Relaxed structures: MgCuP

The crystal structure of MgCuP was changed from F-43m to P63mc or P4/nmm. The composition was held, and the atoms and the lattice relaxed within each structure's symmetry.

MgCuP (F-43m), relaxed in r2SCAN (VASP):
{"group": "F-43m", "cell": {"a": 5.792}, "sites": [["Cu", "4b", 0, 0, 0.5], ["Mg", "4a", 0, 0, 0], ["P", "4c", 0.25, 0.25, 0.25]]}

MgCuP (F-43m), relaxed in LDA (GPAW):
{"group": "F-43m", "cell": {"a": 5.709}, "sites": [["Cu", "4b", 0, 0, 0.5], ["Mg", "4a", 0, 0, 0], ["P", "4c", 0.25, 0.25, 0.25]]}

MgCuP (F-43m), relaxed in OFR2 (VASP):
{"group": "F-43m", "cell": {"a": 5.769}, "sites": [["Cu", "4b", 0, 0, 0.5], ["Mg", "4a", 0, 0, 0], ["P", "4c", 0.25, 0.25, 0.25]]}

MgCuP (P63mc), relaxed in LDA (GPAW):
{"group": "P6_3mc", "cell": {"a": 3.91, "c": 6.447}, "sites": [["Cu", "2b", "1/3", "2/3", 0.1992], ["Mg", "2a", 0, 0, 0.0019], ["P", "2b", "1/3", "2/3", 0.8004]]}

MgCuP (P63mc), relaxed in OFR2 (VASP):
{"group": "P6_3mc", "cell": {"a": 3.944, "c": 6.531}, "sites": [["Cu", "2b", "1/3", "2/3", 0.1995], ["Mg", "2a", 0, 0, 0.0005], ["P", "2b", "1/3", "2/3", 0.8014]]}

MgCuP (P4/nmm), relaxed in LDA (GPAW):
{"group": "P4/nmm", "origin": 2, "cell": {"a": 3.785, "c": 6.024}, "sites": [["Cu", "2a", 0.25, 0.75, 0], ["Mg", "2c", 0.25, 0.25, 0.6685], ["P", "2c", 0.25, 0.25, 0.2463]]}

MgCuP (P4/nmm), relaxed in OFR2 (VASP):
{"group": "P4/nmm", "origin": 2, "cell": {"a": 3.808, "c": 6.106}, "sites": [["Cu", "2a", 0.25, 0.75, 0], ["Mg", "2c", 0.25, 0.25, 0.6679], ["P", "2c", 0.25, 0.25, 0.2484]]}
